Computed properties of TaWS2Se2 (P-6m2)

This crystal was built from TaMoS2Se2 (P-6m2; itself made from MoS2 by substitution) by replacing Mo by W.

Structure relaxed by PBE+D3(BJ) in the program GPAW.

Computing times, on virtual CPUs of a shared server
Method | k-points | One run
PBE+D3(BJ) (GPAW) | 12×12×3 | 1.7 min on 2 CPUs
r2SCAN (VASP) | 12×12×3 | not given
One run is the wall time to compute the 6-atom cell from scratch, at fixed geometry with those k-points, plus any analysis of its bands, orbitals and charges, which differs between methods.

The density of states is a broadened average over interpolated bands, and can be 20% or more from the value at the Fermi level itself. The formation energy's elemental references include the S8 molecule.

data_TaWS2Se2
_symmetry_space_group_name_H-M 'P-6m2'
_symmetry_Int_Tables_number 187
_cell_length_a 3.29
_cell_length_b 3.29
_cell_length_c 12.326
_cell_angle_alpha 90
_cell_angle_beta 90
_cell_angle_gamma 120
loop_
_atom_site_label
_atom_site_fract_x
_atom_site_fract_y
_atom_site_fract_z
S1 0.3333 0.6667 0.1275
Se1 0.6667 0.3333 0.3637
W1 0.3333 0.6667 0.5
Ta1 0.6667 0.3333 0

Property | PBE+D3(BJ)
Formation energy (eV/atom) | −0.880
Volume per atom (Å³) | 19.26
Density of states at E_F (states/eV per atom) | 0.44

It has no band gap in PBE+D3(BJ).